Relaxed structures: MnFe3Co3Pt

One point defect at a time was put into MnFe3Co3Pt: Co-on-Fe antisite (next to 2 Co, 6 Fe, 2 Mn and 2 Pt); Co vacancy (next to 6 Co, 2 Fe, 2 Mn and 2 Pt); Fe-on-Pt antisite. The perfect cell has 32 atoms. Its lattice was held, and the atoms relaxed.

A neutral Co-on-Fe antisite (next to 2 Co, 6 Fe, 2 Mn and 2 Pt) in MnFe3Co3Pt (P4mm), 32-atom cell, spin-polarized, not the ground state, relaxed in PBEsol:
32
Lattice="0 7.1475 0 -7.1475 0 0 3.5737 3.5737 7.278" pbc="T T T"
Fe -5.355 1.787 0.094
Fe -1.793 1.787 0.094
Co -3.574 3.58 0.054
Co 0 3.58 0.051
Fe -5.322 5.361 0.088
Fe -1.826 5.361 0.088
Co -3.574 7.141 0.054
Co 0 7.141 0.051
Co -3.574 1.787 1.703
Co 0 1.787 1.695
Co -5.358 3.575 1.704
Co -1.79 3.575 1.704
Co -3.574 5.361 1.729
Co 0 5.361 1.688
Co -5.358 7.146 1.704
Co -1.79 7.146 1.704
Mn -5.382 1.787 3.533
Mn -1.765 1.787 3.533
Mn -5.351 5.361 3.523
Mn -1.797 5.361 3.523
Pt -3.574 3.559 3.621
Pt 0 3.587 3.61
Pt 0 7.134 3.61
Pt -3.574 7.162 3.621
Fe -1.769 3.561 5.572
Fe 1.769 3.561 5.572
Fe -3.574 5.361 5.571
Fe 0 5.361 5.568
Fe -1.769 7.161 5.572
Fe 1.769 7.161 5.572
Fe -3.574 8.934 5.583
Co 0 8.934 5.553

A neutral Co vacancy (next to 6 Co, 2 Fe, 2 Mn and 2 Pt) in MnFe3Co3Pt (P4mm), 32-atom cell, spin-polarized, not the ground state, relaxed in PBEsol:
{"group": "Imm2", "cell": {"a": 7.147, "b": 7.147, "c": 14.556}, "sites": [["Co", "2a", 0, 0, 0.8659], ["Co", "2b", 0, 0.5, 0.367], ["Co", "2b", 0, 0.5, 0.8677], ["Co", "4c", 0.2451, 0, 0.257], ["Co", "4c", 0.2468, 0.5, 0.2532], ["Co", "8e", 0.2462, 0.2494, 0.8667], ["Fe", "2a", 0, 0, 0.1332], ["Fe", "2a", 0, 0, 0.6323], ["Fe", "2b", 0, 0.5, 0.1325], ["Fe", "2b", 0, 0.5, 0.6331], ["Fe", "4d", 0, 0.2414, 0.2606], ["Fe", "4d", 0, 0.2515, 0.7559], ["Fe", "8e", 0.2486, 0.2496, 0.1327], ["Mn", "4d", 0, 0.2423, 0.4875], ["Mn", "4d", 0, 0.2461, 0.9917], ["Pt", "4c", 0.2465, 0.5, 0.4986], ["Pt", "4c", 0.2479, 0.5, 0.9972]]}

A neutral Fe-on-Pt antisite in MnFe3Co3Pt (P4mm), 32-atom cell, spin-polarized, not the ground state, relaxed in PBEsol:
{"group": "I4mm", "cell": {"a": 7.147, "c": 14.556}, "sites": [["Co", "2a", 0, 0, 0.0051], ["Co", "2a", 0, 0, 0.5052], ["Co", "4b", 0, 0.5, 0.0033], ["Co", "8d", 0, 0.2477, 0.1193], ["Co", "8d", 0, 0.2508, 0.6178], ["Fe", "2a", 0, 0, 0.2462], ["Fe", "8c", 0.2499, 0.2499, 0.007], ["Fe", "8d", 0, 0.245, 0.3801], ["Fe", "8d", 0, 0.2509, 0.8823], ["Mn", "8c", 0.2453, 0.2453, 0.2413], ["Pt", "2a", 0, 0, 0.7483], ["Pt", "4b", 0, 0.5, 0.2489]]}
